Relaxed structures: RbCaH3

Biaxial strain was applied to RbCaH3 in the (001) plane. Positive strain is tensile. The atoms and the rest of the lattice relaxed, so that the only stress is the imposed one.

RbCaH3 (Pm-3m), relaxed in HSE06 (VASP):
{"group": "Pm-3m", "cell": {"a": 4.53}, "sites": [["Ca", "1b", 0.5, 0.5, 0.5], ["H", "3c", 0, 0.5, 0.5], ["Rb", "1a", 0, 0, 0]]}

RbCaH3 (Pm-3m), relaxed in PBEsol (VASP):
{"group": "Pm-3m", "cell": {"a": 4.473}, "sites": [["Ca", "1b", 0.5, 0.5, 0.5], ["H", "3c", 0, 0.5, 0.5], ["Rb", "1a", 0, 0, 0]]}

RbCaH3 (Pm-3m), relaxed in HSE03 (VASP):
{"group": "Pm-3m", "cell": {"a": 4.53}, "sites": [["Ca", "1b", 0.5, 0.5, 0.5], ["H", "3c", 0, 0.5, 0.5], ["Rb", "1a", 0, 0, 0]]}

RbCaH3 (Pm-3m), relaxed in PBEsol+D3(BJ) (SIESTA):
{"group": "Pm-3m", "cell": {"a": 4.405}, "sites": [["Ca", "1b", 0.5, 0.5, 0.5], ["H", "3c", 0, 0.5, 0.5], ["Rb", "1a", 0, 0, 0]]}

RbCaH3 (Pm-3m), +0.8% biaxial strain in the (001) plane, relaxed in HSE06 (VASP):
{"group": "P4/mmm", "cell": {"a": 4.567, "c": 4.516}, "sites": [["Ca", "1d", 0.5, 0.5, 0.5], ["H", "1c", 0.5, 0.5, 0], ["H", "2e", 0, 0.5, 0.5], ["Rb", "1a", 0, 0, 0]]}

RbCaH3 (Pm-3m), +0.8% biaxial strain in the (001) plane, relaxed in PBEsol (VASP):
{"group": "P4/mmm", "cell": {"a": 4.508, "c": 4.459}, "sites": [["Ca", "1d", 0.5, 0.5, 0.5], ["H", "1c", 0.5, 0.5, 0], ["H", "2e", 0, 0.5, 0.5], ["Rb", "1a", 0, 0, 0]]}

RbCaH3 (Pm-3m), +0.8% biaxial strain in the (001) plane, relaxed in r2SCAN (VASP):
{"group": "P4/mmm", "cell": {"a": 4.555, "c": 4.505}, "sites": [["Ca", "1d", 0.5, 0.5, 0.5], ["H", "1c", 0.5, 0.5, 0], ["H", "2e", 0, 0.5, 0.5], ["Rb", "1a", 0, 0, 0]]}

RbCaH3 (Pm-3m), +0.8% biaxial strain in the (001) plane, relaxed in HSE03 (VASP):
{"group": "P4/mmm", "cell": {"a": 4.567, "c": 4.516}, "sites": [["Ca", "1d", 0.5, 0.5, 0.5], ["H", "1c", 0.5, 0.5, 0], ["H", "2e", 0, 0.5, 0.5], ["Rb", "1a", 0, 0, 0]]}

RbCaH3 (Pm-3m), +0.8% biaxial strain in the (001) plane, relaxed in PBEsol+D3(BJ) (SIESTA):
{"group": "P4/mmm", "cell": {"a": 4.44, "c": 4.393}, "sites": [["Ca", "1d", 0.5, 0.5, 0.5], ["H", "1c", 0.5, 0.5, 0], ["H", "2e", 0, 0.5, 0.5], ["Rb", "1a", 0, 0, 0]]}

RbCaH3 (Pm-3m), +1.6% biaxial strain in the (001) plane, relaxed in HSE06 (VASP):
{"group": "P4/mmm", "cell": {"a": 4.603, "c": 4.501}, "sites": [["Ca", "1d", 0.5, 0.5, 0.5], ["H", "1c", 0.5, 0.5, 0], ["H", "2e", 0, 0.5, 0.5], ["Rb", "1a", 0, 0, 0]]}

RbCaH3 (Pm-3m), +1.6% biaxial strain in the (001) plane, relaxed in HSE03 (VASP):
{"group": "P4/mmm", "cell": {"a": 4.603, "c": 4.499}, "sites": [["Ca", "1d", 0.5, 0.5, 0.5], ["H", "1c", 0.5, 0.5, 0], ["H", "2e", 0, 0.5, 0.5], ["Rb", "1a", 0, 0, 0]]}

RbCaH3 (Pm-3m), +2.4% biaxial strain in the (001) plane, relaxed in HSE06 (VASP):
{"group": "P4/mmm", "cell": {"a": 4.639, "c": 4.486}, "sites": [["Ca", "1d", 0.5, 0.5, 0.5], ["H", "1c", 0.5, 0.5, 0], ["H", "2e", 0, 0.5, 0.5], ["Rb", "1a", 0, 0, 0]]}

RbCaH3 (Pm-3m), +2.4% biaxial strain in the (001) plane, relaxed in PBEsol (VASP):
{"group": "P4/mmm", "cell": {"a": 4.58, "c": 4.434}, "sites": [["Ca", "1d", 0.5, 0.5, 0.5], ["H", "1c", 0.5, 0.5, 0], ["H", "2e", 0, 0.5, 0.5], ["Rb", "1a", 0, 0, 0]]}

RbCaH3 (Pm-3m), +2.4% biaxial strain in the (001) plane, relaxed in r2SCAN (VASP):
{"group": "P4/mmm", "cell": {"a": 4.627, "c": 4.479}, "sites": [["Ca", "1d", 0.5, 0.5, 0.5], ["H", "1c", 0.5, 0.5, 0], ["H", "2e", 0, 0.5, 0.5], ["Rb", "1a", 0, 0, 0]]}

RbCaH3 (Pm-3m), +2.4% biaxial strain in the (001) plane, relaxed in HSE03 (VASP):
{"group": "P4/mmm", "cell": {"a": 4.639, "c": 4.486}, "sites": [["Ca", "1d", 0.5, 0.5, 0.5], ["H", "1c", 0.5, 0.5, 0], ["H", "2e", 0, 0.5, 0.5], ["Rb", "1a", 0, 0, 0]]}

RbCaH3 (Pm-3m), +2.4% biaxial strain in the (001) plane, relaxed in PBEsol+D3(BJ) (SIESTA):
{"group": "P4/mmm", "cell": {"a": 4.511, "c": 4.37}, "sites": [["Ca", "1d", 0.5, 0.5, 0.5], ["H", "1c", 0.5, 0.5, 0], ["H", "2e", 0, 0.5, 0.5], ["Rb", "1a", 0, 0, 0]]}

RbCaH3 (Pm-3m), +2.4% biaxial strain in the (001) plane, other dimensions held, relaxed in HSE06 (VASP):
{"group": "P4/mmm", "cell": {"a": 4.639, "c": 4.53}, "sites": [["Ca", "1d", 0.5, 0.5, 0.5], ["H", "1c", 0.5, 0.5, 0], ["H", "2e", 0, 0.5, 0.5], ["Rb", "1a", 0, 0, 0]]}

RbCaH3 (Pm-3m), +2.4% biaxial strain in the (001) plane, other dimensions held, relaxed in PBEsol (VASP):
{"group": "P4/mmm", "cell": {"a": 4.58, "c": 4.473}, "sites": [["Ca", "1d", 0.5, 0.5, 0.5], ["H", "1c", 0.5, 0.5, 0], ["H", "2e", 0, 0.5, 0.5], ["Rb", "1a", 0, 0, 0]]}

RbCaH3 (Pm-3m), +2.4% biaxial strain in the (001) plane, other dimensions held, relaxed in r2SCAN (VASP):
{"group": "P4/mmm", "cell": {"a": 4.627, "c": 4.519}, "sites": [["Ca", "1d", 0.5, 0.5, 0.5], ["H", "1c", 0.5, 0.5, 0], ["H", "2e", 0, 0.5, 0.5], ["Rb", "1a", 0, 0, 0]]}

RbCaH3 (Pm-3m), +2.4% biaxial strain in the (001) plane, other dimensions held, relaxed in HSE03 (VASP):
{"group": "P4/mmm", "cell": {"a": 4.639, "c": 4.53}, "sites": [["Ca", "1d", 0.5, 0.5, 0.5], ["H", "1c", 0.5, 0.5, 0], ["H", "2e", 0, 0.5, 0.5], ["Rb", "1a", 0, 0, 0]]}

RbCaH3 (Pm-3m), +2.4% biaxial strain in the (001) plane, other dimensions held, relaxed in PBEsol+D3(BJ) (SIESTA):
{"group": "P4/mmm", "cell": {"a": 4.511, "c": 4.405}, "sites": [["Ca", "1d", 0.5, 0.5, 0.5], ["H", "1c", 0.5, 0.5, 0], ["H", "2e", 0, 0.5, 0.5], ["Rb", "1a", 0, 0, 0]]}
